Relaxed structures from a DFT study of Al on C's site in SiC (F-43m); Al relaxed off the site, like an interstitial beside a vacancy

They can include metastable forms, forms that only their symmetry keeps from distorting, and reference structures, such as a clean host or a free molecule. Many lattices were held, and may come from another functional.

A supercell with the defect (1 Al, 31 C and 32 Si atoms, charge +3, net moment 2 μB), relaxed in r2SCAN:
64
Lattice="0 8.7081 0 -8.7081 0 0 0 0 8.7081" pbc="T T T"
C -3.26 1.077 1.077
C -5.451 3.258 1.099
C -1.157 3.31 1.061
C -7.632 5.449 1.077
C -3.265 5.445 1.083
C -5.4 7.552 1.061
C -1.075 7.634 1.11
Al -6.777 1.932 1.932
Si -4.25 2.178 2.178
Si -2.203 4.386 2.181
Si -6.531 4.46 2.178
Si -4.324 6.506 2.181
Si -0.015 6.51 2.184
Si -2.199 8.694 2.184
Si -0.29 2.269 2.269
Si -6.441 8.419 2.268
C -5.452 1.099 3.258
C -1.157 1.061 3.31
C -7.61 3.258 3.258
C -3.261 3.276 3.276
C -5.434 5.448 3.276
C -1.098 5.437 3.265
C -7.648 7.552 3.31
C -3.272 7.611 3.264
Si -2.203 2.181 4.386
Si -4.348 4.361 4.361
Si -0.026 4.372 4.372
Si -6.529 6.506 4.386
Si -2.179 6.53 4.364
Si -4.338 8.683 4.372
Si -0.011 8.699 4.361
Si -6.531 2.178 4.46
C -7.632 1.077 5.449
C -3.265 1.083 5.445
C -5.434 3.276 5.448
C -1.098 3.264 5.438
C -7.626 5.445 5.445
C -3.266 5.444 5.444
C -5.445 7.611 5.438
C -1.089 7.621 5.448
Si -4.324 2.181 6.506
Si -0.015 2.184 6.51
Si -6.529 4.386 6.506
Si -2.179 4.363 6.53
Si -4.346 6.53 6.53
Si -0.015 6.527 6.528
Si -6.526 8.694 6.51
Si -2.182 8.695 6.528
C -5.4 1.061 7.553
C -1.075 1.11 7.635
C -7.648 3.31 7.553
C -3.272 3.264 7.611
C -5.445 5.437 7.611
C -1.089 5.448 7.621
C -7.6 7.634 7.635
C -3.261 7.621 7.621
Si -6.441 2.269 8.419
Si -0.084 8.625 8.626
Si -2.199 2.184 8.694
Si -4.337 4.372 8.683
Si -0.011 4.361 8.699
Si -6.526 6.51 8.694
Si -2.182 6.527 8.695
Si -4.348 8.699 8.699

A supercell with the defect (1 Al, 107 C and 108 Si atoms, charge +3, net moment 2 μB), relaxed in r2SCAN:
216
Lattice="0 13.0622 0 -13.0622 0 0 0 0 13.0622" pbc="T T T"
C -7.606 1.077 1.077
C -3.273 1.089 1.089
C -9.803 3.259 1.098
C -5.444 3.267 1.086
C -1.164 3.321 1.063
C -7.619 5.443 1.087
C -11.985 5.457 1.077
C -3.287 5.462 1.083
C -9.796 7.618 1.086
C -5.441 7.621 1.086
C -1.095 7.621 1.086
C -11.974 9.789 1.089
C -7.6 9.775 1.083
C -3.263 9.799 1.092
C -9.742 11.899 1.063
C -5.441 11.968 1.086
C -1.075 11.988 1.116
Al -11.138 1.924 1.922
Si -8.593 2.177 2.176
Si -4.363 2.18 2.18
Si -6.517 4.367 2.173
Si -2.23 4.398 2.185
Si -10.885 4.469 2.176
Si -8.696 6.546 2.173
Si -4.364 6.543 2.178
Si -0.014 6.547 2.179
Si -10.882 8.699 2.18
Si -6.52 8.698 2.178
Si -2.185 8.702 2.18
Si -8.664 10.832 2.185
Si -0.009 10.844 2.188
Si -4.36 10.877 2.18
Si -6.515 13.048 2.179
Si -2.218 13.053 2.188
Si -0.3 2.275 2.273
Si -10.787 12.762 2.273
C -9.806 1.098 3.257
C -5.444 1.086 3.267
C -1.162 1.064 3.319
C -11.964 3.257 3.257
C -7.607 3.275 3.274
C -3.278 3.27 3.271
C -5.445 5.447 3.267
C -1.094 5.444 3.263
C -9.787 5.456 3.274
C -11.977 7.618 3.267
C -7.616 7.617 3.267
C -3.27 7.619 3.267
C -9.792 9.784 3.271
C -5.444 9.792 3.267
C -1.099 9.786 3.271
C -11.999 11.9 3.319
C -7.618 11.968 3.263
C -3.277 11.963 3.271
Si -6.517 2.174 4.366
Si -2.23 2.184 4.397
Si -8.7 4.362 4.362
Si -4.364 4.362 4.362
Si -0.03 4.379 4.379
Si -10.889 6.546 4.366
Si -6.529 6.533 4.358
Si -2.187 6.538 4.363
Si -8.7 8.698 4.362
Si -4.356 8.707 4.36
Si -0.006 8.701 4.363
Si -10.878 10.832 4.397
Si -6.524 10.875 4.363
Si -2.185 10.877 4.36
Si -8.683 13.032 4.379
Si -0.014 13.048 4.374
Si -4.362 13.056 4.363
Si -10.886 2.176 4.468
C -7.62 1.088 5.442
C -5.445 3.266 5.447
C -1.094 3.262 5.444
C -11.974 5.442 5.442
C -7.62 5.442 5.443
C -3.27 5.444 5.444
C -9.796 7.617 5.447
C -5.444 7.619 5.444
C -1.094 7.618 5.446
C -7.619 9.792 5.444
C -3.268 9.794 5.446
C -9.8 11.968 5.444
C -5.444 11.969 5.446
C -1.095 11.967 5.449
C -11.986 1.076 5.457
C -3.287 1.083 5.462
C -9.788 3.274 5.455
C -11.979 9.775 5.462
Si -8.697 2.173 6.545
Si -4.363 2.178 6.542
Si -0.014 2.179 6.547
Si -10.889 4.366 6.545
Si -6.529 4.358 6.533
Si -2.187 4.363 6.538
Si -8.704 6.533 6.533
Si -4.357 6.535 6.535
Si -0.009 6.538 6.538
Si -10.884 8.699 6.542
Si -6.528 8.706 6.535
Si -2.182 8.708 6.536
Si -8.699 10.875 6.538
Si -4.354 10.88 6.536
Si -0.005 10.876 6.539
Si -10.883 13.048 6.547
Si -6.525 13.053 6.538
Si -2.186 13.057 6.539
C -9.796 1.086 7.618
C -5.441 1.087 7.621
C -1.094 1.086 7.622
C -11.977 3.266 7.618
C -7.616 3.266 7.617
C -3.27 3.266 7.619
C -9.796 5.446 7.617
C -5.444 5.444 7.619
C -1.093 5.445 7.619
C -11.976 7.621 7.621
C -7.619 7.619 7.619
C -3.267 7.621 7.621
C -9.796 9.792 7.619
C -5.442 9.795 7.621
C -1.092 9.796 7.624
C -11.976 11.968 7.622
C -7.617 11.969 7.619
C -3.266 11.971 7.624
Si -10.882 2.18 8.699
Si -6.52 2.178 8.698
Si -2.184 2.18 8.702
Si -8.7 4.362 8.697
Si -4.355 4.36 8.706
Si -0.006 4.362 8.701
Si -10.884 6.542 8.698
Si -6.527 6.535 8.705
Si -2.182 6.536 8.708
Si -8.702 8.707 8.706
Si -4.354 8.708 8.708
Si -0.005 8.709 8.709
Si -10.882 10.878 8.702
Si -6.526 10.88 8.708
Si -2.181 10.881 8.708
Si -8.7 13.056 8.701
Si -4.354 13.057 8.709
Si -0.003 13.06 8.702
C -11.973 1.089 9.79
C -7.6 1.083 9.775
C -3.262 1.092 9.8
C -9.791 3.271 9.784
C -5.444 3.266 9.792
C -1.098 3.27 9.787
C -7.618 5.444 9.792
C -3.268 5.446 9.795
C -11.979 5.462 9.775
C -9.796 7.619 9.792
C -5.441 7.621 9.795
C -1.091 7.624 9.797
C -11.97 9.8 9.8
C -7.616 9.795 9.795
C -3.264 9.798 9.799
C -9.792 11.964 9.787
C -5.438 11.971 9.797
C -1.085 11.977 9.802
Si -8.664 2.186 10.832
Si -0.008 2.188 10.845
Si -10.877 4.398 10.832
Si -10.874 13.055 10.845
Si -4.36 2.181 10.877
Si -6.524 4.363 10.874
Si -2.185 4.36 10.877
Si -8.699 6.539 10.874
Si -4.354 6.536 10.88
Si -0.005 6.539 10.876
Si -10.882 8.702 10.877
Si -6.526 8.708 10.88
Si -2.181 8.708 10.881
Si -8.702 10.878 10.877
Si -4.354 10.881 10.881
Si -0.01 10.874 10.875
Si -6.523 13.058 10.876
Si -2.188 13.052 10.875
C -9.742 1.065 11.9
C -11.998 3.32 11.9
C -5.441 1.086 11.968
C -1.071 1.116 11.992
C -7.618 3.263 11.968
C -3.276 3.27 11.964
C -9.799 5.444 11.968
C -5.444 5.446 11.969
C -1.094 5.448 11.968
C -11.976 7.621 11.968
C -7.616 7.618 11.969
C -3.266 7.624 11.971
C -9.792 9.786 11.964
C -5.438 9.796 11.971
C -1.085 9.801 11.978
C -11.946 11.991 11.992
C -7.614 11.968 11.968
C -3.261 11.977 11.978
Si -10.781 2.281 12.762
Si -6.514 2.179 13.048
Si -8.681 4.381 13.033
Si -0.014 4.375 13.048
Si -10.883 6.548 13.048
Si -8.688 13.049 13.048
Si -0.089 12.973 12.977
Si -2.218 2.188 13.054
Si -4.362 4.363 13.056
Si -6.524 6.538 13.054
Si -2.186 6.539 13.057
Si -8.7 8.701 13.056
Si -4.354 8.709 13.058
Si -0.003 8.701 13.06
Si -10.874 10.844 13.054
Si -6.523 10.877 13.057
Si -2.189 10.873 13.054
Si -4.361 13.059 13.06

A supercell with the defect (1 Al, 31 C and 32 Si atoms, charge +3, net moment 2 μB), relaxed in HSE06 with r2SCAN's correction to the forces for the k-mesh:
64
Lattice="0 8.6873 0 -8.6873 0 0 0 0 8.6873" pbc="T T T"
C -3.253 1.073 1.075
C -5.441 3.247 1.094
C -1.156 3.302 1.058
C -7.614 5.434 1.075
C -3.257 5.43 1.08
C -5.385 7.532 1.058
C -1.071 7.616 1.108
Al -6.776 1.911 1.913
Si -4.243 2.173 2.171
Si -6.515 4.445 2.171
Si -2.198 4.376 2.174
Si -4.311 6.489 2.174
Si -0.013 6.494 2.177
Si -2.193 8.674 2.177
Si -0.296 2.272 2.27
Si -6.416 8.391 2.27
C -5.44 1.093 3.249
C -7.595 3.247 3.249
C -1.156 1.056 3.304
C -3.255 3.266 3.268
C -5.422 5.433 3.268
C -1.096 5.423 3.257
C -7.632 7.531 3.304
C -3.265 7.591 3.257
Si -4.336 4.351 4.349
Si -0.009 8.678 4.349
Si -6.514 2.173 4.442
Si -2.199 2.176 4.375
Si -0.024 4.362 4.36
Si -6.512 6.489 4.375
Si -2.172 6.515 4.352
Si -4.326 8.663 4.36
C -7.614 1.073 5.436
C -3.257 1.078 5.432
C -5.421 3.266 5.435
C -1.096 3.255 5.424
C -7.609 5.43 5.432
C -3.258 5.429 5.431
C -5.432 7.591 5.424
C -1.086 7.602 5.437
Si -4.311 2.176 6.487
Si -0.014 2.179 6.492
Si -6.512 4.376 6.487
Si -2.172 4.354 6.513
Si -4.333 6.515 6.513
Si -0.012 6.513 6.511
Si -6.508 8.674 6.492
Si -2.174 8.675 6.511
C -5.385 1.056 7.533
C -7.632 3.302 7.533
C -1.071 1.107 7.618
C -3.265 3.255 7.593
C -5.432 5.423 7.593
C -1.086 5.435 7.603
C -7.58 7.616 7.618
C -3.253 7.601 7.603
Si -6.416 2.271 8.389
Si -0.086 8.602 8.599
Si -2.193 2.179 8.672
Si -4.326 4.361 8.661
Si -0.009 4.351 8.677
Si -6.508 6.494 8.672
Si -2.175 6.513 8.673
Si -4.336 8.678 8.677

A supercell with the defect (1 Al, 31 C and 32 Si atoms, charge +3, net moment 2 μB), relaxed in PBEsol with r2SCAN's correction to the forces for the k-mesh:
64
Lattice="0 8.7165 0 -8.7165 0 0 0 0 8.7165" pbc="T T T"
C -3.264 1.075 1.077
C -5.459 3.257 1.098
C -1.163 3.315 1.057
C -3.267 5.45 1.082
C -7.641 5.452 1.077
C -5.402 7.554 1.057
C -1.075 7.642 1.112
Al -6.798 1.918 1.921
Si -4.257 2.179 2.177
Si -2.207 4.391 2.182
Si -6.537 4.46 2.177
Si -4.325 6.51 2.182
Si -0.015 6.516 2.183
Si -2.201 8.701 2.183
Si -0.303 2.286 2.282
Si -6.431 8.414 2.281
C -5.459 1.096 3.26
C -1.16 1.056 3.315
C -7.62 3.258 3.261
C -3.266 3.277 3.279
C -1.1 5.441 3.268
C -5.44 5.451 3.279
C -7.66 7.556 3.315
C -3.276 7.616 3.268
Si -2.206 2.184 4.389
Si -4.351 4.366 4.364
Si -0.026 4.377 4.376
Si -6.533 6.511 4.389
Si -2.179 6.537 4.367
Si -4.34 8.691 4.375
Si -0.009 8.707 4.364
Si -6.538 2.179 4.459
C -1.101 3.266 5.442
C -3.269 5.448 5.449
C -5.45 7.616 5.442
C -7.641 1.075 5.454
C -3.267 1.081 5.451
C -5.44 3.277 5.453
C -7.635 5.45 5.451
C -1.089 7.627 5.455
Si -4.326 2.184 6.509
Si -0.016 2.185 6.513
Si -6.533 4.39 6.509
Si -2.18 4.369 6.535
Si -4.348 6.537 6.535
Si -0.013 6.537 6.535
Si -6.531 8.701 6.513
Si -2.179 8.704 6.535
C -5.403 1.056 7.557
C -1.075 1.111 7.644
C -7.661 3.314 7.557
C -3.276 3.266 7.618
C -5.45 5.44 7.618
C -1.09 5.453 7.628
C -7.606 7.642 7.644
C -3.263 7.627 7.628
Si -6.435 2.281 8.413
Si -0.072 8.645 8.643
Si -2.202 2.185 8.699
Si -4.341 4.375 8.689
Si -0.009 4.366 8.705
Si -6.531 6.515 8.699
Si -2.179 6.538 8.702
Si -4.351 8.707 8.705
